Relaxed structures: NaAuRe2O8

Hydrostatic pressure was applied to NaAuRe2O8. The atoms and the lattice relaxed at each pressure.

NaAuRe2O8 (I-4), at 1.5 GPa, relaxed in PBEsol:
{"group": "I-4", "cell": {"a": 5.315, "c": 11.235}, "sites": [["Au", "2d", 0, 0.5, 0.75], ["Na", "2b", 0, 0, 0.5], ["O", "8g", 0.1387, 0.2329, 0.9124], ["O", "8g", 0.1393, 0.7312, 0.3379], ["Re", "2a", 0, 0, 0], ["Re", "2c", 0, 0.5, 0.25]]}

NaAuRe2O8 (I-4), at 3 GPa, relaxed in PBEsol:
{"group": "I-4", "cell": {"a": 5.256, "c": 11.17}, "sites": [["Au", "2d", 0, 0.5, 0.75], ["Na", "2b", 0, 0, 0.5], ["O", "8g", 0.143, 0.733, 0.3381], ["O", "8g", 0.1438, 0.2338, 0.9122], ["Re", "2a", 0, 0, 0], ["Re", "2c", 0, 0.5, 0.25]]}

NaAuRe2O8 (I-4), at 4.5 GPa, relaxed in PBEsol:
{"group": "I-4", "cell": {"a": 5.209, "c": 11.1}, "sites": [["Au", "2d", 0, 0.5, 0.75], ["Na", "2b", 0, 0, 0.5], ["O", "8g", 0.1459, 0.7344, 0.3385], ["O", "8g", 0.148, 0.2345, 0.9119], ["Re", "2a", 0, 0, 0], ["Re", "2c", 0, 0.5, 0.25]]}

NaAuRe2O8 (I-4), at 6 GPa, relaxed in PBEsol:
{"group": "I-4", "cell": {"a": 5.171, "c": 11.03}, "sites": [["Au", "2d", 0, 0.5, 0.75], ["Na", "2b", 0, 0, 0.5], ["O", "8g", 0.1484, 0.7356, 0.339], ["O", "8g", 0.1516, 0.2349, 0.9115], ["Re", "2a", 0, 0, 0], ["Re", "2c", 0, 0.5, 0.25]]}
